Relaxed structures: FeIr3Ga2

Films of FeIr3Ga2 with (101) faces were cut to different thicknesses. Each has the bulk's composition, and bare surfaces. Indices refer to the conventional cell of the ordered crystal (P4/mmm). On the cubic axes of the simpler crystal in which Fe and Ga aren't told apart, (101) is of the type {310}. The in-plane lattice was held at the bulk's, and all atoms relaxed.

The (101) surface of FeIr3Ga2 (P4/mmm), 5.7 Å film, spin-polarized, relaxed in PBEsol:
12
Lattice="9.5278 0 0 0 2.9932 0 0 0 17.7321" pbc="T T F"
Ga 5.731 0 6.57
Ir 1.124 1.497 6.864
Ir 3.848 1.497 7.243
Fe 8.736 0 7.362
Ir 6.853 1.497 8.3
Ga 2.037 0 8.592
Ga 4.667 0 9.14
Ir 9.378 1.497 9.432
Fe 7.496 0 10.371
Ir 2.856 1.497 10.49
Ir 5.58 1.497 10.869
Ga 0.972 0 11.162

The (101) surface of FeIr3Ga2 (P4/mmm), 8.5 Å film, spin-polarized, relaxed in PBEsol:
18
Lattice="9.5278 0 0 0 2.9932 0 0 0 20.5746" pbc="T T F"
Ga 5.767 0 6.575
Ir 0.912 1.497 6.701
Fe 8.563 0 7.253
Ir 3.993 1.497 7.527
Ga 2.06 0 8.308
Ir 6.821 1.497 8.399
Ir 9.521 1.497 9.273
Ga 4.867 0 9.41
Fe 7.645 0 10.287
Ir 2.881 1.497 10.287
Ga 0.895 0 11.164
Ir 5.77 1.497 11.302
Ir 8.469 1.497 12.176
Ga 3.703 0 12.267
Ir 1.769 1.497 13.047
Fe 6.727 0 13.321
Ir 4.851 1.497 13.873
Ga 9.523 0 14

The (101) surface of FeIr3Ga2 (P4/mmm), 11.4 Å film, spin-polarized, relaxed in PBEsol:
24
Lattice="9.5278 0 0 0 2.9932 0 0 0 23.4171" pbc="T T F"
Ga 5.83 0 6.557
Ir 0.867 1.497 6.728
Fe 8.489 0 7.222
Ir 4.006 1.497 7.491
Ga 2.078 0 8.289
Ir 6.816 1.497 8.445
Ga 4.848 0 9.348
Ir 9.527 1.497 9.287
Fe 7.684 0 10.29
Ir 2.875 1.497 10.308
Ga 0.948 0 11.16
Ir 5.738 1.497 11.251
Ir 8.611 1.497 12.166
Ga 3.873 0 12.257
Fe 6.665 0 13.127
Ir 1.947 1.497 13.109
Ga 9.501 0 14.069
Ir 4.822 1.497 14.13
Ir 7.533 1.497 14.972
Ga 2.743 0 15.129
Ir 0.815 1.497 15.926
Fe 5.86 0 16.195
Ir 3.954 1.497 16.689
Ga 8.518 0 16.86
